Computed properties of MoWNi4Si6 (Pm)

MoWNi4Si6 was built from MoNi2Si3 (Pmc21) by replacing 50% of the Mo by W in an ordered pattern.

How was it computed?
Structure relaxed by r2SCAN in the program VASP. Also run on that structure: the hybrid HSE06 (VASP). Relaxed separately: PBEsol (VASP) and the machine-learned potential PET-OMat-S.

Computing times, on virtual CPUs of a shared Intel Xeon server
Method | k-points | One run
r2SCAN (VASP) | 9×4×6 | 3.2 min on 8 CPUs
PBEsol (VASP) | 9×4×6 | 3.9 min on 2 CPUs
LAK (VASP) | 9×4×6 | 8.5 min on 4 CPUs
HSE06 (VASP) | 10×4×6 | 67 min on 16 CPUs
HSE12s (VASP) | 10×4×6 | 72 min on 16 CPUs
PET-OMat-S | n/a | under 1 s on 1 CPU
One run is the wall time to compute the 12-atom cell from scratch, at fixed geometry with those k-points, plus any analysis of its bands, orbitals and charges, which differs between methods. HSE06 (VASP) takes its exact exchange from every second k-point along each axis. HSE12s (VASP) takes its exact exchange from every second k-point along each axis.

The properties listed below are for a state with no moment on Ni. HSE06 tends to make a metal's bands too wide and its moments too large, so a GGA is often nearer to measurement. The density of states is a broadened average over interpolated bands, and can be 20% or more from the value at the Fermi level itself.

Where are the atoms?
The crystal is monoclinic (Pm). Its primitive cell in extended XYZ format, in Å:
12
Lattice="3.4236 0 0 0 8.6498 0.0002 0 0.0001 5.1858" pbc="T T T"
Si 0 3.382 0.827
Si 0 5.27 3.421
Si 1.712 0.749 1.812
Si 1.712 7.89 4.394
Si 1.712 2.48 4.175
Si 1.712 6.176 1.578
Ni 0 1.963 2.603
Ni 0 6.685 0.011
Ni 1.712 3.994 2.472
Ni 1.712 4.658 5.065
W 0 0.903 5.18
Mo 0 7.748 2.588

What does the calculation predict?
Method | Formation energy (eV/atom) | Volume per atom (Å³) | Bulk modulus (GPa) | Density of states within 0.4 eV of E_F (states/eV per atom)
r2SCAN | −0.412 | 12.80 | n/a | 0.24
HSE06 | n/a | n/a | n/a | 0.16
PBEsol | −0.520 | 12.67 | n/a | 0.25
PET-OMat-S | −0.405 | 13.03 | 180 | n/a

It has no band gap in r2SCAN. It has none in HSE06 or HSE12s either. Local-orbital BLYP in the program SIESTA disagrees on the formation energy, giving −0.239 eV/atom.

What is known of its stability?
At 0 K, PET-OMat-S finds no imaginary vibration in a supercell of 48 atoms.